Relaxed structures: Pd7Au

In Pd7Au, one Pd atom in 28 (next to 2 Au and 10 Pd) was replaced by Li, Ni or Cu. All runs used one cell of 32 atoms, in which the atoms and the lattice relaxed.

Pd7Au (Fm-3m), relaxed in PBEsol:
{"group": "Fm-3m", "cell": {"a": 7.806}, "sites": [["Au", "4b", 0, 0, 0.5], ["Pd", "4a", 0, 0, 0], ["Pd", "24d", 0, 0.25, 0.25]]}

Li substituting for Pd (next to 2 Au and 10 Pd) in Pd7Au (Fm-3m), 1 in 28, relaxed in PBEsol:
{"group": "Cmmm", "cell": {"a": 10.974, "b": 10.997, "c": 7.842}, "sites": [["Au", "4g", 0.246, 0.5, 0], ["Au", "4j", 0, 0.2502, 0.5], ["Li", "2b", 0, 0.5, 0], ["Pd", "2a", 0, 0, 0], ["Pd", "2c", 0, 0.5, 0.5], ["Pd", "2d", 0, 0, 0.5], ["Pd", "4e", 0.25, 0.25, 0], ["Pd", "4f", 0.25, 0.25, 0.5], ["Pd", "4h", 0.2489, 0.5, 0.5], ["Pd", "4i", 0, 0.2528, 0], ["Pd", "16r", 0.1236, 0.376, 0.2483], ["Pd", "16r", 0.1256, 0.1255, 0.2486]]}

Li substituting for Pd (next to 2 Au and 10 Pd) in Pd7Au (Fm-3m), 1 in 28, relaxed in r2SCAN:
{"group": "Cmmm", "cell": {"a": 11.058, "b": 11.075, "c": 7.929}, "sites": [["Au", "4g", 0.2459, 0.5, 0], ["Au", "4j", 0, 0.2504, 0.5], ["Li", "2b", 0, 0.5, 0], ["Pd", "2a", 0, 0, 0], ["Pd", "2c", 0, 0.5, 0.5], ["Pd", "2d", 0, 0, 0.5], ["Pd", "4e", 0.25, 0.25, 0], ["Pd", "4f", 0.25, 0.25, 0.5], ["Pd", "4h", 0.2486, 0.5, 0.5], ["Pd", "4i", 0, 0.2532, 0], ["Pd", "16r", 0.1234, 0.3763, 0.2479], ["Pd", "16r", 0.1257, 0.1256, 0.2486]]}

Ni substituting for Pd (next to 2 Au and 10 Pd) in Pd7Au (Fm-3m), 1 in 28, spin-polarized, relaxed in PBEsol:
{"group": "Cmmm", "cell": {"a": 10.998, "b": 11.004, "c": 7.807}, "sites": [["Au", "4g", 0.2472, 0.5, 0], ["Au", "4j", 0, 0.2504, 0.5], ["Ni", "2b", 0, 0.5, 0], ["Pd", "2a", 0, 0, 0], ["Pd", "2c", 0, 0.5, 0.5], ["Pd", "2d", 0, 0, 0.5], ["Pd", "4e", 0.25, 0.25, 0], ["Pd", "4f", 0.25, 0.25, 0.5], ["Pd", "4h", 0.2492, 0.5, 0.5], ["Pd", "4i", 0, 0.2535, 0], ["Pd", "16r", 0.1233, 0.3765, 0.2471], ["Pd", "16r", 0.1254, 0.1255, 0.2492]]}

Ni substituting for Pd (next to 2 Au and 10 Pd) in Pd7Au (Fm-3m), 1 in 28, spin-polarized, relaxed in r2SCAN (doubtful):
{"group": "Cmmm", "cell": {"a": 11.109, "b": 11.113, "c": 7.87}, "sites": [["Au", "4h", 0.2497, 0, 0.5], ["Au", "4i", 0, 0.2479, 0], ["Ni", "2a", 0, 0, 0], ["Pd", "2b", 0, 0.5, 0], ["Pd", "2c", 0, 0.5, 0.5], ["Pd", "2d", 0, 0, 0.5], ["Pd", "4e", 0.25, 0.25, 0], ["Pd", "4f", 0.25, 0.25, 0.5], ["Pd", "4g", 0.244, 0, 0], ["Pd", "4j", 0, 0.249, 0.5], ["Pd", "16r", 0.1233, 0.1235, 0.2475], ["Pd", "16r", 0.1256, 0.3748, 0.2489]]}

Cu substituting for Pd (next to 2 Au and 10 Pd) in Pd7Au (Fm-3m), 1 in 28, relaxed in PBEsol:
{"group": "Cmmm", "cell": {"a": 10.987, "b": 11.009, "c": 7.819}, "sites": [["Au", "4g", 0.2465, 0.5, 0], ["Au", "4j", 0, 0.2501, 0.5], ["Cu", "2b", 0, 0.5, 0], ["Pd", "2a", 0, 0, 0], ["Pd", "2c", 0, 0.5, 0.5], ["Pd", "2d", 0, 0, 0.5], ["Pd", "4e", 0.25, 0.25, 0], ["Pd", "4f", 0.25, 0.25, 0.5], ["Pd", "4h", 0.2492, 0.5, 0.5], ["Pd", "4i", 0, 0.2531, 0], ["Pd", "16r", 0.1235, 0.3762, 0.248], ["Pd", "16r", 0.1254, 0.1254, 0.2488]]}

Cu substituting for Pd (next to 2 Au and 10 Pd) in Pd7Au (Fm-3m), 1 in 28, relaxed in r2SCAN:
{"group": "Cmmm", "cell": {"a": 11.069, "b": 11.088, "c": 7.905}, "sites": [["Au", "4g", 0.2464, 0.5, 0], ["Au", "4j", 0, 0.2503, 0.5], ["Cu", "2b", 0, 0.5, 0], ["Pd", "2a", 0, 0, 0], ["Pd", "2c", 0, 0.5, 0.5], ["Pd", "2d", 0, 0, 0.5], ["Pd", "4e", 0.25, 0.25, 0], ["Pd", "4f", 0.25, 0.25, 0.5], ["Pd", "4h", 0.249, 0.5, 0.5], ["Pd", "4i", 0, 0.2536, 0], ["Pd", "16r", 0.1233, 0.3764, 0.2477], ["Pd", "16r", 0.1255, 0.1255, 0.2487]]}
